Relaxed structures from a DFT study of Al on Ge's site in Ge (Fd-3m)

They can include metastable forms and reference structures, such as a clean host or a free molecule. Learned potentials proposed many of the starting structures, and made any amorphous part.

A periodic cell (AlGe53, charge -1), relaxed in r2SCAN:
54
Lattice="8.5147 -8.5147 0 8.5147 0 8.5147 0 -8.5147 8.5147" pbc="T T T"
Ge 7.808 -6.379 2.106
Ge 4.968 -3.547 2.12
Ge 2.134 -0.711 2.106
Ge 9.252 -10.636 3.545
Ge 6.392 -7.774 3.543
Ge 3.549 -4.963 3.558
Ge 7.81 -9.217 4.941
Ge 10.64 -6.39 4.945
Ge 4.961 -6.398 4.966
Ge 2.115 -3.552 4.968
Ge 7.818 -3.542 4.967
Ge 4.972 -0.696 4.967
Ge 9.244 -13.487 6.397
Ge 6.392 -10.636 6.375
Ge 12.068 -10.648 6.387
Ge 3.544 -7.785 6.396
Ge 9.224 -7.803 6.387
Ge 6.38 -4.96 6.386
Ge 7.802 -12.067 7.79
Ge 4.961 -9.227 7.791
Ge 10.645 -9.226 7.799
Ge 2.1 -6.415 7.814
Ge 7.802 -6.383 7.799
Ge 13.489 -6.383 7.793
Ge 4.965 -3.548 7.815
Ge 10.648 -3.542 7.793
Ge 7.833 -0.684 7.81
Ge 6.384 -13.477 9.239
Ge 12.051 -13.494 9.194
Ge 3.554 -10.646 9.239
Ge 9.223 -10.649 9.227
Ge 14.912 -10.63 9.193
Ge 6.38 -7.806 9.227
Ge 12.069 -7.802 9.226
Ge 9.226 -4.96 9.227
Al 9.224 -16.322 9.255
Ge 10.644 -12.078 10.633
Ge 7.806 -9.223 10.64
Ge 13.501 -9.22 10.632
Ge 4.95 -6.387 10.633
Ge 10.643 -6.385 10.641
Ge 7.807 -3.528 10.633
Ge 14.904 -13.482 12.048
Ge 12.063 -10.638 12.048
Ge 12.059 -16.344 12.061
Ge 9.201 -13.484 12.062
Ge 6.386 -10.643 12.073
Ge 9.225 -7.804 12.077
Ge 13.483 -12.061 13.463
Ge 10.651 -9.23 13.484
Ge 7.799 -6.379 13.485
Ge 14.908 -16.338 14.912
Ge 12.061 -13.485 14.892
Ge 9.209 -10.638 14.911

A periodic cell (AlGe127, charge -1), relaxed in r2SCAN:
128
Lattice="11.353 -11.353 0 11.353 0 11.353 0 -11.353 11.353" pbc="T T T"
Ge 10.647 -9.229 2.125
Ge 7.803 -6.383 2.124
Ge 4.969 -3.55 2.124
Ge 2.124 -0.706 2.124
Ge 12.083 -13.481 3.547
Ge 9.221 -10.62 3.547
Ge 6.385 -7.804 3.545
Ge 3.549 -4.969 3.546
Ge 10.642 -12.062 4.954
Ge 7.803 -9.223 4.97
Ge 13.483 -9.223 4.955
Ge 4.966 -6.389 4.968
Ge 10.644 -6.384 4.968
Ge 2.13 -3.549 4.967
Ge 7.806 -3.547 4.969
Ge 4.969 -0.71 4.968
Ge 12.069 -16.315 6.383
Ge 9.227 -13.479 6.38
Ge 14.9 -13.481 6.388
Ge 6.388 -10.638 6.383
Ge 12.063 -10.643 6.375
Ge 3.545 -7.806 6.387
Ge 9.225 -7.803 6.389
Ge 6.383 -4.966 6.39
Ge 10.642 -14.903 7.802
Ge 7.805 -12.064 7.802
Ge 13.479 -12.059 7.803
Ge 4.97 -9.231 7.801
Ge 10.647 -9.228 7.803
Ge 16.322 -9.223 7.801
Ge 2.121 -6.383 7.802
Ge 7.805 -6.388 7.81
Ge 13.483 -6.384 7.802
Ge 10.651 -3.551 7.801
Ge 4.964 -3.546 7.811
Ge 7.802 -0.703 7.801
Ge 12.083 -19.159 9.226
Ge 9.226 -16.323 9.225
Ge 14.896 -16.32 9.225
Ge 6.384 -13.479 9.224
Ge 12.061 -13.482 9.22
Ge 17.739 -13.477 9.223
Ge 3.547 -10.622 9.225
Ge 9.224 -10.644 9.221
Ge 14.901 -10.642 9.22
Ge 6.385 -7.809 9.225
Ge 12.062 -7.804 9.22
Ge 9.227 -4.966 9.223
Ge 10.642 -17.752 10.643
Ge 7.804 -14.903 10.642
Ge 13.477 -14.902 10.645
Ge 4.957 -12.064 10.642
Ge 10.644 -12.063 10.643
Ge 16.322 -12.058 10.644
Ge 7.805 -9.23 10.645
Ge 13.482 -9.224 10.642
Ge 19.168 -9.223 10.641
Ge 4.97 -6.383 10.645
Ge 10.648 -6.385 10.644
Ge 16.322 -6.384 10.643
Ge 7.801 -3.553 10.644
Ge 13.484 -3.539 10.642
Ge 2.123 -9.232 10.651
Ge 10.651 -0.705 10.65
Ge 14.9 -19.158 12.039
Ge 20.576 -13.481 12.037
Al 12.061 -21.996 12.065
Ge 9.224 -19.16 12.082
Ge 6.386 -16.319 12.067
Ge 12.061 -16.328 12.061
Ge 17.738 -16.32 12.055
Ge 3.546 -13.48 12.081
Ge 9.222 -13.482 12.061
Ge 14.901 -13.481 12.058
Ge 6.377 -10.643 12.061
Ge 12.063 -10.642 12.063
Ge 17.748 -10.643 12.06
Ge 9.224 -7.804 12.058
Ge 14.901 -7.803 12.06
Ge 12.061 -4.957 12.06
Ge 13.482 -17.751 13.481
Ge 10.645 -14.903 13.478
Ge 16.321 -14.901 13.479
Ge 7.802 -12.061 13.478
Ge 13.484 -12.063 13.482
Ge 19.171 -12.062 13.48
Ge 4.955 -9.225 13.481
Ge 10.642 -9.223 13.483
Ge 16.323 -9.225 13.476
Ge 7.805 -6.385 13.479
Ge 13.48 -6.383 13.477
Ge 10.643 -3.535 13.48
Ge 14.899 -22.018 14.899
Ge 12.041 -19.158 14.899
Ge 17.737 -19.162 14.894
Ge 9.222 -16.317 14.899
Ge 14.897 -16.321 14.894
Ge 20.581 -16.317 14.894
Ge 6.386 -13.483 14.898
Ge 12.06 -13.481 14.899
Ge 17.742 -13.478 14.894
Ge 9.223 -10.645 14.9
Ge 14.903 -10.639 14.899
Ge 12.065 -7.803 14.9
Ge 16.32 -17.74 16.314
Ge 13.483 -14.9 16.32
Ge 19.16 -14.9 16.315
Ge 10.648 -12.059 16.324
Ge 16.323 -12.061 16.319
Ge 7.806 -9.224 16.32
Ge 13.479 -9.228 16.323
Ge 10.646 -6.383 16.32
Ge 17.737 -22.001 17.734
Ge 14.899 -19.158 17.733
Ge 20.582 -19.159 17.738
Ge 12.058 -16.32 17.734
Ge 17.739 -16.32 17.733
Ge 9.226 -13.48 17.74
Ge 14.899 -13.476 17.738
Ge 12.062 -10.642 17.75
Ge 19.16 -17.739 19.154
Ge 16.321 -14.9 19.153
Ge 13.483 -12.064 19.171
Ge 10.642 -9.223 19.172
Ge 20.578 -22.018 20.579
Ge 17.741 -19.158 20.576
Ge 14.9 -16.317 20.576
Ge 12.042 -13.481 20.578

A periodic cell (AlGe53, charge -1), relaxed in HSE06:
54
Lattice="8.5147 -8.5147 0 8.5147 0 8.5147 0 -8.5147 8.5147" pbc="T T T"
Ge 7.808 -6.379 2.106
Ge 4.968 -3.547 2.12
Ge 2.134 -0.711 2.106
Ge 9.252 -10.636 3.545
Ge 6.392 -7.774 3.543
Ge 3.549 -4.963 3.558
Ge 7.81 -9.217 4.941
Ge 10.64 -6.39 4.945
Ge 4.961 -6.398 4.966
Ge 2.115 -3.552 4.968
Ge 7.818 -3.542 4.967
Ge 4.972 -0.696 4.967
Ge 9.244 -13.487 6.397
Ge 6.392 -10.636 6.375
Ge 12.068 -10.648 6.387
Ge 3.544 -7.785 6.396
Ge 9.224 -7.803 6.387
Ge 6.38 -4.96 6.386
Ge 7.802 -12.067 7.79
Ge 4.961 -9.227 7.791
Ge 10.645 -9.226 7.799
Ge 2.1 -6.415 7.814
Ge 7.802 -6.383 7.799
Ge 13.489 -6.383 7.793
Ge 4.965 -3.548 7.815
Ge 10.648 -3.542 7.793
Ge 7.833 -0.684 7.81
Ge 6.384 -13.477 9.239
Ge 12.051 -13.494 9.194
Ge 3.554 -10.646 9.239
Ge 9.223 -10.649 9.227
Ge 14.912 -10.63 9.193
Ge 6.38 -7.806 9.227
Ge 12.069 -7.802 9.226
Ge 9.226 -4.96 9.227
Al 9.224 -16.322 9.255
Ge 10.644 -12.078 10.633
Ge 7.806 -9.223 10.64
Ge 13.501 -9.22 10.632
Ge 4.95 -6.387 10.633
Ge 10.643 -6.385 10.641
Ge 7.807 -3.528 10.633
Ge 14.904 -13.482 12.048
Ge 12.063 -10.638 12.048
Ge 12.059 -16.344 12.061
Ge 9.201 -13.484 12.062
Ge 6.386 -10.643 12.073
Ge 9.225 -7.804 12.077
Ge 13.483 -12.061 13.463
Ge 10.651 -9.23 13.484
Ge 7.799 -6.379 13.485
Ge 14.908 -16.338 14.912
Ge 12.061 -13.485 14.892
Ge 9.209 -10.638 14.911

A periodic cell (AlGe53, net moment 1 μB), relaxed in HSE06:
54
Lattice="8.5147 -8.5147 0 8.5147 0 8.5147 0 -8.5147 8.5147" pbc="T T T"
Ge 7.803 -6.376 2.127
Ge 4.967 -3.547 2.128
Ge 2.137 -0.714 2.127
Ge 9.249 -10.641 3.541
Ge 6.389 -7.778 3.539
Ge 3.547 -4.966 3.547
Ge 7.809 -9.219 4.949
Ge 4.959 -6.396 4.974
Ge 10.642 -6.388 4.952
Ge 2.119 -3.556 4.975
Ge 7.814 -3.54 4.975
Ge 4.975 -0.7 4.975
Ge 9.244 -13.49 6.39
Ge 6.391 -10.637 6.37
Ge 12.069 -10.649 6.379
Ge 3.539 -7.784 6.39
Ge 9.225 -7.804 6.378
Ge 6.379 -4.96 6.379
Ge 7.805 -12.066 7.796
Ge 4.962 -9.224 7.796
Ge 10.646 -9.226 7.803
Ge 2.1 -6.415 7.825
Ge 7.802 -6.383 7.803
Ge 13.489 -6.384 7.797
Ge 4.966 -3.549 7.822
Ge 10.646 -3.543 7.798
Ge 7.833 -0.683 7.82
Ge 6.387 -13.479 9.224
Ge 12.051 -13.493 9.188
Ge 3.55 -10.643 9.224
Ge 9.225 -10.648 9.22
Ge 14.912 -10.631 9.187
Ge 6.38 -7.804 9.22
Ge 12.069 -7.803 9.219
Ge 9.225 -4.96 9.22
Al 9.222 -16.323 9.253
Ge 10.645 -12.076 10.638
Ge 7.807 -9.221 10.642
Ge 13.5 -9.222 10.637
Ge 4.952 -6.385 10.638
Ge 10.642 -6.387 10.643
Ge 7.806 -3.53 10.637
Ge 14.904 -13.481 12.043
Ge 12.064 -10.638 12.044
Ge 12.064 -16.341 12.057
Ge 9.204 -13.479 12.058
Ge 6.388 -10.642 12.061
Ge 9.225 -7.804 12.069
Ge 13.483 -12.061 13.469
Ge 10.65 -9.229 13.489
Ge 7.8 -6.38 13.489
Ge 14.91 -16.338 14.903
Ge 12.062 -13.483 14.886
Ge 9.208 -10.636 14.903

A periodic cell (AlGe53, charge -1), relaxed in DD-RSH-CAM:
54
Lattice="8.5147 -8.5147 0 8.5147 0 8.5147 0 -8.5147 8.5147" pbc="T T T"
Ge 7.808 -6.379 2.106
Ge 4.968 -3.547 2.12
Ge 2.134 -0.711 2.106
Ge 9.252 -10.636 3.545
Ge 6.392 -7.774 3.543
Ge 3.549 -4.963 3.558
Ge 7.81 -9.217 4.941
Ge 10.64 -6.39 4.945
Ge 4.961 -6.398 4.966
Ge 2.115 -3.552 4.968
Ge 7.818 -3.542 4.967
Ge 4.972 -0.696 4.967
Ge 9.244 -13.487 6.397
Ge 6.392 -10.636 6.375
Ge 12.068 -10.648 6.387
Ge 3.544 -7.785 6.396
Ge 9.224 -7.803 6.387
Ge 6.38 -4.96 6.386
Ge 7.802 -12.067 7.79
Ge 4.961 -9.227 7.791
Ge 10.645 -9.226 7.799
Ge 2.1 -6.415 7.814
Ge 7.802 -6.383 7.799
Ge 13.489 -6.383 7.793
Ge 4.965 -3.548 7.815
Ge 10.648 -3.542 7.793
Ge 7.833 -0.684 7.81
Ge 6.384 -13.477 9.239
Ge 12.051 -13.494 9.194
Ge 3.554 -10.646 9.239
Ge 9.223 -10.649 9.227
Ge 14.912 -10.63 9.193
Ge 6.38 -7.806 9.227
Ge 12.069 -7.802 9.226
Ge 9.226 -4.96 9.227
Al 9.224 -16.322 9.255
Ge 10.644 -12.078 10.633
Ge 7.806 -9.223 10.64
Ge 13.501 -9.22 10.632
Ge 4.95 -6.387 10.633
Ge 10.643 -6.385 10.641
Ge 7.807 -3.528 10.633
Ge 14.904 -13.482 12.048
Ge 12.063 -10.638 12.048
Ge 12.059 -16.344 12.061
Ge 9.201 -13.484 12.062
Ge 6.386 -10.643 12.073
Ge 9.225 -7.804 12.077
Ge 13.483 -12.061 13.463
Ge 10.651 -9.23 13.484
Ge 7.799 -6.379 13.485
Ge 14.908 -16.338 14.912
Ge 12.061 -13.485 14.892
Ge 9.209 -10.638 14.911

A periodic cell (AlGe53, net moment 1 μB), relaxed in DD-RSH-CAM:
54
Lattice="8.5147 -8.5147 0 8.5147 0 8.5147 0 -8.5147 8.5147" pbc="T T T"
Ge 7.803 -6.376 2.127
Ge 4.967 -3.547 2.128
Ge 2.137 -0.714 2.127
Ge 9.249 -10.641 3.541
Ge 6.389 -7.778 3.539
Ge 3.547 -4.966 3.547
Ge 7.809 -9.219 4.949
Ge 4.959 -6.396 4.974
Ge 10.642 -6.388 4.952
Ge 2.119 -3.556 4.975
Ge 7.814 -3.54 4.975
Ge 4.975 -0.7 4.975
Ge 9.244 -13.49 6.39
Ge 6.391 -10.637 6.37
Ge 12.069 -10.649 6.379
Ge 3.539 -7.784 6.39
Ge 9.225 -7.804 6.378
Ge 6.379 -4.96 6.379
Ge 7.805 -12.066 7.796
Ge 4.962 -9.224 7.796
Ge 10.646 -9.226 7.803
Ge 2.1 -6.415 7.825
Ge 7.802 -6.383 7.803
Ge 13.489 -6.384 7.797
Ge 4.966 -3.549 7.822
Ge 10.646 -3.543 7.798
Ge 7.833 -0.683 7.82
Ge 6.387 -13.479 9.224
Ge 12.051 -13.493 9.188
Ge 3.55 -10.643 9.224
Ge 9.225 -10.648 9.22
Ge 14.912 -10.631 9.187
Ge 6.38 -7.804 9.22
Ge 12.069 -7.803 9.219
Ge 9.225 -4.96 9.22
Al 9.222 -16.323 9.253
Ge 10.645 -12.076 10.638
Ge 7.807 -9.221 10.642
Ge 13.5 -9.222 10.637
Ge 4.952 -6.385 10.638
Ge 10.642 -6.387 10.643
Ge 7.806 -3.53 10.637
Ge 14.904 -13.481 12.043
Ge 12.064 -10.638 12.044
Ge 12.064 -16.341 12.057
Ge 9.204 -13.479 12.058
Ge 6.388 -10.642 12.061
Ge 9.225 -7.804 12.069
Ge 13.483 -12.061 13.469
Ge 10.65 -9.229 13.489
Ge 7.8 -6.38 13.489
Ge 14.91 -16.338 14.903
Ge 12.062 -13.483 14.886
Ge 9.208 -10.636 14.903
